Relaxed structures: CdHg2SeTe2

In CdHg2SeTe2, one Se atom in 4 was replaced by N, As or Br. All runs used one cell of 24 atoms, in which the atoms and the lattice relaxed.

CdHg2SeTe2 (P3m1), relaxed in r2SCAN+D3(BJ) (our DFT code):
{"group": "P3m1", "cell": {"a": 4.524, "c": 11.062}, "sites": [["Cd", "1b", "1/3", "2/3", 0.652], ["Hg", "1a", 0, 0, 0.0007], ["Hg", "1c", "2/3", "1/3", 0.3461], ["Se", "1c", "2/3", "1/3", 0.5879], ["Te", "1a", 0, 0, 0.2548], ["Te", "1b", "1/3", "2/3", 0.9084]]}

CdHg2SeTe2 (P3m1), relaxed in LDA (CP2K):
{"group": "P3m1", "cell": {"a": 4.484, "c": 10.96}, "sites": [["Cd", "1b", "1/3", "2/3", 0.6522], ["Hg", "1a", 0, 0, 0.0006], ["Hg", "1c", "2/3", "1/3", 0.3467], ["Se", "1c", "2/3", "1/3", 0.5875], ["Te", "1a", 0, 0, 0.2547], ["Te", "1b", "1/3", "2/3", 0.9083]]}

N substituting for Se in CdHg2SeTe2 (P3m1), 1 in 4, relaxed in r2SCAN (our DFT code):
{"group": "P3m1", "cell": {"a": 8.868, "c": 11.119}, "sites": [["Cd", "1b", "1/3", "2/3", 0.3555], ["Cd", "3d", 0.2817, 0.1408, 0.3612], ["Hg", "1a", 0, 0, 0.6011], ["Hg", "1c", "2/3", "1/3", 0.0034], ["Hg", "3d", 0.006, 0.503, 0.6495], ["Hg", "3d", 0.1649, 0.3297, 0.994], ["N", "1a", 0, 0, 0.4073], ["Se", "3d", 0.5032, 0.0064, 0.4118], ["Te", "1b", "1/3", "2/3", 0.0922], ["Te", "1c", "2/3", "1/3", 0.7523], ["Te", "3d", 0.159, 0.3181, 0.7436], ["Te", "3d", 0.3299, 0.165, 0.1026]]}

N substituting for Se in CdHg2SeTe2 (P3m1), 1 in 4, relaxed in PBE (our DFT code):
{"group": "P3m1", "cell": {"a": 8.968, "c": 11.257}, "sites": [["Cd", "1b", "1/3", "2/3", 0.3556], ["Cd", "3d", 0.2807, 0.1403, 0.3602], ["Hg", "1a", 0, 0, 0.6025], ["Hg", "1c", "2/3", "1/3", 0.0039], ["Hg", "3d", 0.0054, 0.5027, 0.6491], ["Hg", "3d", 0.1651, 0.3302, 0.9942], ["N", "1a", 0, 0, 0.409], ["Se", "3d", 0.5029, 0.0057, 0.412], ["Te", "1b", "1/3", "2/3", 0.0923], ["Te", "1c", "2/3", "1/3", 0.7526], ["Te", "3d", 0.1593, 0.3185, 0.7439], ["Te", "3d", 0.3296, 0.1648, 0.1022]]}

N substituting for Se in CdHg2SeTe2 (P3m1), 1 in 4, relaxed in r2SCAN+D3(BJ) (our DFT code):
{"group": "P3m1", "cell": {"a": 8.808, "c": 11.062}, "sites": [["Cd", "1b", "1/3", "2/3", 0.3553], ["Cd", "3d", 0.2824, 0.1412, 0.3617], ["Hg", "1a", 0, 0, 0.6008], ["Hg", "1c", "2/3", "1/3", 0.003], ["Hg", "3d", 0.0062, 0.5031, 0.6492], ["Hg", "3d", 0.1647, 0.3294, 0.9939], ["N", "1a", 0, 0, 0.4068], ["Se", "3d", 0.5036, 0.0071, 0.4112], ["Te", "1b", "1/3", "2/3", 0.0925], ["Te", "1c", "2/3", "1/3", 0.7522], ["Te", "3d", 0.1587, 0.3175, 0.7437], ["Te", "3d", 0.3302, 0.1651, 0.1034]]}

N substituting for Se in CdHg2SeTe2 (P3m1), 1 in 4, relaxed in LDA (CP2K):
{"group": "P3m1", "cell": {"a": 8.734, "c": 10.967}, "sites": [["Cd", "1b", "1/3", "2/3", 0.3551], ["Cd", "3d", 0.2819, 0.1409, 0.3618], ["Hg", "1a", 0, 0, 0.6045], ["Hg", "1c", "2/3", "1/3", 0.0037], ["Hg", "3d", 0.0046, 0.5023, 0.6474], ["Hg", "3d", 0.1647, 0.3294, 0.9942], ["N", "1a", 0, 0, 0.4097], ["Se", "3d", 0.5037, 0.0075, 0.4102], ["Te", "1b", "1/3", "2/3", 0.0929], ["Te", "1c", "2/3", "1/3", 0.752], ["Te", "3d", 0.1594, 0.3187, 0.7435], ["Te", "3d", 0.3301, 0.165, 0.1036]]}

As substituting for Se in CdHg2SeTe2 (P3m1), 1 in 4, relaxed in r2SCAN (our DFT code):
{"group": "P3m1", "cell": {"a": 9.036, "c": 11.192}, "sites": [["As", "1a", 0, 0, 0.3992], ["Cd", "1b", "1/3", "2/3", 0.3495], ["Cd", "3d", 0.3284, 0.1642, 0.3532], ["Hg", "1a", 0, 0, 0.6243], ["Hg", "1c", "2/3", "1/3", 0.9815], ["Hg", "3d", 0.013, 0.5065, 0.6558], ["Hg", "3d", 0.1645, 0.329, 0.0034], ["Se", "3d", 0.0005, 0.5002, 0.4161], ["Te", "1b", "1/3", "2/3", 0.0931], ["Te", "1c", "2/3", "1/3", 0.7348], ["Te", "3d", 0.1621, 0.3243, 0.7508], ["Te", "3d", 0.3418, 0.1709, 0.0932]]}

As substituting for Se in CdHg2SeTe2 (P3m1), 1 in 4, relaxed in PBE (our DFT code):
{"group": "P3m1", "cell": {"a": 9.144, "c": 11.329}, "sites": [["As", "1a", 0, 0, 0.402], ["Cd", "1b", "1/3", "2/3", 0.3496], ["Cd", "3d", 0.3277, 0.1638, 0.3519], ["Hg", "1a", 0, 0, 0.6273], ["Hg", "1c", "2/3", "1/3", 0.9864], ["Hg", "3d", 0.0098, 0.5049, 0.6547], ["Hg", "3d", 0.1652, 0.3305, 0.0019], ["Se", "3d", 0.0001, 0.5001, 0.4157], ["Te", "1b", "1/3", "2/3", 0.0936], ["Te", "1c", "2/3", "1/3", 0.7386], ["Te", "3d", 0.1631, 0.3261, 0.7502], ["Te", "3d", 0.3396, 0.1698, 0.093]]}

As substituting for Se in CdHg2SeTe2 (P3m1), 1 in 4, relaxed in r2SCAN+D3(BJ) (our DFT code):
{"group": "P3m1", "cell": {"a": 8.978, "c": 11.122}, "sites": [["As", "1a", 0, 0, 0.397], ["Cd", "1b", "1/3", "2/3", 0.3489], ["Cd", "3d", 0.3294, 0.1647, 0.3537], ["Hg", "1a", 0, 0, 0.6225], ["Hg", "1c", "2/3", "1/3", 0.9788], ["Hg", "3d", 0.0148, 0.5074, 0.6563], ["Hg", "3d", 0.164, 0.3279, 0.0044], ["Se", "3d", 0.0008, 0.5004, 0.4162], ["Te", "1b", "1/3", "2/3", 0.0928], ["Te", "1c", "2/3", "1/3", 0.7324], ["Te", "3d", 0.1614, 0.3228, 0.7514], ["Te", "3d", 0.3434, 0.1717, 0.0939]]}

As substituting for Se in CdHg2SeTe2 (P3m1), 1 in 4, relaxed in LDA (CP2K):
{"group": "P3m1", "cell": {"a": 8.904, "c": 11.027}, "sites": [["As", "1a", 0, 0, 0.4023], ["Cd", "1b", "1/3", "2/3", 0.3498], ["Cd", "3d", 0.3273, 0.1636, 0.3529], ["Hg", "1a", 0, 0, 0.6295], ["Hg", "1c", "2/3", "1/3", 0.9851], ["Hg", "3d", 0.0101, 0.505, 0.6532], ["Hg", "3d", 0.165, 0.33, 0.0022], ["Se", "3d", 0.5001, 0.0001, 0.4149], ["Te", "1b", "1/3", "2/3", 0.0938], ["Te", "1c", "2/3", "1/3", 0.7367], ["Te", "3d", 0.163, 0.3259, 0.7503], ["Te", "3d", 0.3406, 0.1703, 0.0941]]}

Br substituting for Se in CdHg2SeTe2 (P3m1), 1 in 4, relaxed in r2SCAN (our DFT code):
{"group": "P3m1", "cell": {"a": 9.217, "c": 11.169}, "sites": [["Br", "1a", 0, 0, 0.4073], ["Cd", "1b", "1/3", "2/3", 0.3484], ["Cd", "3d", 0.3554, 0.1777, 0.3384], ["Hg", "1a", 0, 0, 0.7149], ["Hg", "1c", "2/3", "1/3", 0.0141], ["Hg", "3d", 0.1706, 0.3413, 0.995], ["Hg", "3d", 0.5067, 0.0135, 0.6533], ["Se", "3d", 0.0004, 0.5002, 0.4109], ["Te", "1b", "1/3", "2/3", 0.0927], ["Te", "1c", "2/3", "1/3", 0.7531], ["Te", "3d", 0.1723, 0.3445, 0.7398], ["Te", "3d", 0.3273, 0.1637, 0.0858]]}

Br substituting for Se in CdHg2SeTe2 (P3m1), 1 in 4, relaxed in PBE (our DFT code):
{"group": "P3m1", "cell": {"a": 9.319, "c": 11.329}, "sites": [["Br", "1a", 0, 0, 0.4031], ["Cd", "1b", "1/3", "2/3", 0.3463], ["Cd", "3d", 0.3577, 0.1788, 0.3373], ["Hg", "1a", 0, 0, 0.7142], ["Hg", "1c", "2/3", "1/3", 0.0081], ["Hg", "3d", 0.1698, 0.3397, 0.9974], ["Hg", "3d", 0.5054, 0.0107, 0.6538], ["Se", "3d", 0.0005, 0.5002, 0.4118], ["Te", "1b", "1/3", "2/3", 0.0922], ["Te", "1c", "2/3", "1/3", 0.7501], ["Te", "3d", 0.1721, 0.3442, 0.7424], ["Te", "3d", 0.3297, 0.1648, 0.086]]}

Br substituting for Se in CdHg2SeTe2 (P3m1), 1 in 4, relaxed in r2SCAN+D3(BJ) (our DFT code):
{"group": "P3m1", "cell": {"a": 9.161, "c": 11.075}, "sites": [["Br", "1a", 0, 0, 0.4108], ["Cd", "1b", "1/3", "2/3", 0.3502], ["Cd", "3d", 0.353, 0.1765, 0.3392], ["Hg", "1a", 0, 0, 0.7135], ["Hg", "1c", "2/3", "1/3", 0.0202], ["Hg", "3d", 0.1714, 0.3428, 0.9928], ["Hg", "3d", 0.5081, 0.0163, 0.6527], ["Se", "3d", 0.0002, 0.5001, 0.4101], ["Te", "1b", "1/3", "2/3", 0.0934], ["Te", "1c", "2/3", "1/3", 0.757], ["Te", "3d", 0.1726, 0.3452, 0.7376], ["Te", "3d", 0.325, 0.1625, 0.0858]]}

Br substituting for Se in CdHg2SeTe2 (P3m1), 1 in 4, relaxed in LDA (CP2K):
{"group": "P3m1", "cell": {"a": 9.077, "c": 10.952}, "sites": [["Br", "1a", 0, 0, 0.4144], ["Cd", "1b", "1/3", "2/3", 0.3493], ["Cd", "3d", 0.3525, 0.1763, 0.3418], ["Hg", "1a", 0, 0, 0.6997], ["Hg", "1c", "2/3", "1/3", 0.0135], ["Hg", "3d", 0.1698, 0.3397, 0.9952], ["Hg", "3d", 0.5062, 0.0123, 0.652], ["Se", "3d", 0.0012, 0.5006, 0.4106], ["Te", "1b", "1/3", "2/3", 0.0919], ["Te", "1c", "2/3", "1/3", 0.7536], ["Te", "3d", 0.1719, 0.3438, 0.7394], ["Te", "3d", 0.3271, 0.1636, 0.0869]]}
